Relaxed structures: YAgSn

Superlattices of YAgSn and YAgMg were built with (0001) interfaces. Each has n planes of Sn and then n of Mg, and n was varied. Each stands free: its atoms and lattice relaxed, so the two kinds of layer share one in-plane lattice. The two pure crystals are given unstrained, in the same structure.

YAgSn (P63mc), relaxed in PBE (Quantum ESPRESSO):
{"group": "P6_3mc", "cell": {"a": 4.742, "c": 7.43}, "sites": [["Ag", "2b", "1/3", "2/3", 0.811], ["Sn", "2b", "1/3", "2/3", 0.2189], ["Y", "2a", 0, 0, 0.4992]]}

Y2Ag2MgSn (P3m1), 1 + 1 superlattice, relaxed in PBE (Quantum ESPRESSO):
{"group": "P3m1", "cell": {"a": 4.755, "c": 7.422}, "sites": [["Ag", "1a", 0, 0, 0.3047], ["Ag", "1c", "2/3", "1/3", 0.7877], ["Mg", "1a", 0, 0, 0.7344], ["Sn", "1c", "2/3", "1/3", 0.2263], ["Y", "1b", "1/3", "2/3", 0.0053], ["Y", "1b", "1/3", "2/3", 0.4996]]}

Y2Ag2MgSn (P3m1), 2 + 2 superlattice, unstable to distortion according to a learned potential, relaxed in r2SCAN (VASP):
{"group": "P3m1", "cell": {"a": 4.73, "c": 14.793}, "sites": [["Ag", "1a", 0, 0, 0.1595], ["Ag", "1a", 0, 0, 0.6336], ["Ag", "1c", "2/3", "1/3", 0.3896], ["Ag", "1c", "2/3", "1/3", 0.9052], ["Mg", "1a", 0, 0, 0.373], ["Mg", "1c", "2/3", "1/3", 0.6188], ["Sn", "1a", 0, 0, 0.8589], ["Sn", "1c", "2/3", "1/3", 0.1142], ["Y", "1b", "1/3", "2/3", 0.0014], ["Y", "1b", "1/3", "2/3", 0.2502], ["Y", "1b", "1/3", "2/3", 0.5029], ["Y", "1b", "1/3", "2/3", 0.7508]]}

Y2Ag2MgSn (P3m1), 2 + 2 superlattice, unstable to distortion according to a learned potential, relaxed in PBE (Quantum ESPRESSO):
{"group": "P3m1", "cell": {"a": 4.835, "c": 14.137}, "sites": [["Ag", "1a", 0, 0, 0.1453], ["Ag", "1a", 0, 0, 0.6299], ["Ag", "1c", "2/3", "1/3", 0.3758], ["Ag", "1c", "2/3", "1/3", 0.9023], ["Mg", "1a", 0, 0, 0.3859], ["Mg", "1c", "2/3", "1/3", 0.6208], ["Sn", "1a", 0, 0, 0.8602], ["Sn", "1c", "2/3", "1/3", 0.1254], ["Y", "1b", "1/3", "2/3", 0.0017], ["Y", "1b", "1/3", "2/3", 0.2559], ["Y", "1b", "1/3", "2/3", 0.5049], ["Y", "1b", "1/3", "2/3", 0.7499]]}

YAgMg (P63/mmc), unstable to distortion according to a learned potential, relaxed in PBE (Quantum ESPRESSO):
{"group": "P6_3/mmc", "cell": {"a": 4.948, "c": 6.599}, "sites": [["Ag", "2d", "1/3", "2/3", 0.75], ["Mg", "2c", "1/3", "2/3", 0.25], ["Y", "2a", 0, 0, 0]]}
